Relaxed structures: MnCu4Al5

Biaxial strain was applied to MnCu4Al5 in the (100) plane. Positive strain is tensile. The atoms and the rest of the lattice relaxed, so that the only stress is the imposed one.

MnCu4Al5 (P4/mmm), -0.75% biaxial strain in the (100) plane, spin-polarized, relaxed in PBEsol (VASP):
{"group": "Pmmm", "cell": {"a": 2.944, "b": 2.995, "c": 14.37}, "sites": [["Al", "1h", 0.5, 0.5, 0.5], ["Al", "2t", 0.5, 0.5, 0.0925], ["Al", "2t", 0.5, 0.5, 0.2976], ["Cu", "2q", 0, 0, 0.1975], ["Cu", "2q", 0, 0, 0.4009], ["Mn", "1a", 0, 0, 0]]}

MnCu4Al5 (P4/mmm), -1.5% biaxial strain in the (100) plane, spin-polarized, relaxed in PBEsol (VASP):
{"group": "Pmmm", "cell": {"a": 2.922, "b": 3.027, "c": 14.261}, "sites": [["Al", "1h", 0.5, 0.5, 0.5], ["Al", "2t", 0.5, 0.5, 0.0929], ["Al", "2t", 0.5, 0.5, 0.2978], ["Cu", "2q", 0, 0, 0.1979], ["Cu", "2q", 0, 0, 0.401], ["Mn", "1a", 0, 0, 0]]}

MnCu4Al5 (P4/mmm), -2.25% biaxial strain in the (100) plane, spin-polarized, relaxed in PBEsol (VASP):
{"group": "Pmmm", "cell": {"a": 2.9, "b": 3.075, "c": 14.152}, "sites": [["Al", "1h", 0.5, 0.5, 0.5], ["Al", "2t", 0.5, 0.5, 0.0935], ["Al", "2t", 0.5, 0.5, 0.2985], ["Cu", "2q", 0, 0, 0.1986], ["Cu", "2q", 0, 0, 0.4013], ["Mn", "1a", 0, 0, 0]]}

MnCu4Al5 (P4/mmm), -2.25% biaxial strain in the (100) plane, other dimensions held, spin-polarized, relaxed in PBEsol (VASP):
{"group": "Pmmm", "cell": {"a": 2.9, "b": 2.966, "c": 14.152}, "sites": [["Al", "1h", 0.5, 0.5, 0.5], ["Al", "2t", 0.5, 0.5, 0.0931], ["Al", "2t", 0.5, 0.5, 0.2978], ["Cu", "2q", 0, 0, 0.1979], ["Cu", "2q", 0, 0, 0.4008], ["Mn", "1a", 0, 0, 0]]}
